Ta2SnSe6 (C2/m)

The starting structure is that of Ta2PdS6 (C2/m), with Pd replaced by Sn and S replaced by Se.

Method
VASP relaxed the cell in PBE+D3(BJ), with PBE PAW potentials (Se, Sn_d, Ta_pv), a 450 eV cutoff, Gaussian smearing of 0.1 eV.

Computing times, on virtual CPUs of a shared server
Method | k-points | One run
PBE+D3(BJ) (VASP) | 10×10×10 | 3.6 min on 8 CPUs
One run is the wall time to compute the 9-atom cell from scratch, at fixed geometry with those k-points, plus any analysis of its bands, orbitals and charges, which differs between methods.

The density of states is a broadened average over interpolated bands, and can be 20% or more from the value at the Fermi level itself.

Structure
The crystal is monoclinic (C2/m). Its primitive cell in fractional coordinates:
a, b, c = 3.326, 6.256, 10.705 Å; α, β, γ = 73.37°, 98.94°, 105.42°
Se 0.6529 0.7638 0.5421
Se 0.0256 0.7762 0.2751
Se 0.9744 0.2238 0.7249
Se 0.3471 0.2362 0.4579
Se 0.7529 0.649 0.8569
Se 0.2471 0.351 0.1431
Sn 0 0 0
Ta 0.301 0.9071 0.6949
Ta 0.699 0.0929 0.3051

Properties
Property | PBE+D3(BJ)
Formation energy (eV/atom) | −0.605
Volume per atom (Å³) | 22.78
Density of states at E_F (states/eV per atom) | 0.33

It has no band gap in PBE+D3(BJ), and the states at the Fermi level are mainly Se p and Ta d.